Computed properties of Mo3Pt6Co2Ag (Cmmm)

Mo3Pt6Co2Ag was modelled from MoPt2Cu (P4/mmm) by replacing Cu by Co, then replacing 33.3% of the Co by Ag in an ordered pattern.

How was it computed?
The geometry is from r2SCAN (our DFT code, 500 eV cutoff) under symmetry constraints. Values from the hybrid HSE06 (our DFT code) follow a separate relaxation.

Computing times, on virtual CPUs of a shared AMD EPYC server
Method | k-points | One run
r2SCAN (our DFT code) | 8×8×4 | 2.5 min on 2 CPUs
OFR2 (VASP) | 8×8×4 | not given
r2SCAN (our DFT code, second run) | 8×8×4 | 82 s on 2 CPUs
HSE06 (our DFT code) | 8×8×4 | 2 min on 16 CPUs
PBEsol+DMFT (w2dynamics) | 10×10×4 | not given
One run is the wall time to compute the 12-atom cell from scratch, at fixed geometry with those k-points, plus any analysis of its bands, orbitals and charges, which differs between methods. DMFT's k-points and times are for primitive cells, which can have fewer atoms, and one run covers its bands and all the iterations of its loop.

r2SCAN tends to overstate a metal's moments. HSE06 tends to make a metal's bands too wide and its moments too large, so a GGA is often nearer to measurement. Bulk Mo3Pt6Co2Ag was computed with parallel spins. At its relaxed geometry under PBEsol, the lower of two antiparallel starts ends within 15 meV per magnetic atom, so the true order is left open.

What does the calculation predict?
Formation energy (eV/atom): r2SCAN gives −0.199, HSE06 gives −0.321
Spin moment per atom (μB): r2SCAN gives 0.42, HSE06 gives 0.44
Volume per atom (Å³): r2SCAN gives 14.84, HSE06 gives 14.86

It has no band gap in r2SCAN, and the states at the Fermi level are mainly Co d, Mo d and Pt d. It has none in HSE06 either. Local-orbital PBEsol in the program CP2K has no result, as it failed a test of convergence. Dynamical mean-field theory (PBEsol+DMFT in w2dynamics; U = 7.3 eV and J = 0.88 eV on Co d; U = 3.2 eV and J = 0.53 eV on Mo d) describes the paramagnet at 600 K. Such results depend on U and J. The paramagnet is a bad metal, in which d electrons of Co scatter too strongly to form quasiparticles, so it has no mass enhancement. It has unscreened d moments of up to 1.8 μB.

What is known of its stability?
At 0 K, PBEsol in our DFT code finds no imaginary vibration at the zone centre. Its r2SCAN energy of mixing from MoPt2Co and MoPt2Ag in the P4/mmm structure is +37 meV/atom.

Where are the atoms?
The crystal is orthorhombic (Cmmm). Its primitive cell in extended XYZ format, in Å:
12
Lattice="2.7652 2.7652 0 -2.7175 5.4826 0 0 0 7.8545" pbc="T T T"
Ag 0 0 3.927
Co -0.081 2.846 3.927
Co 0.128 5.402 3.927
Mo 0 0 0
Mo 0.018 2.747 0
Mo 0.03 5.5 0
Pt 1.383 1.383 1.93
Pt 1.382 4.148 1.949
Pt -1.335 4.1 1.949
Pt 1.383 1.383 5.924
Pt 1.382 4.148 5.905
Pt -1.335 4.1 5.905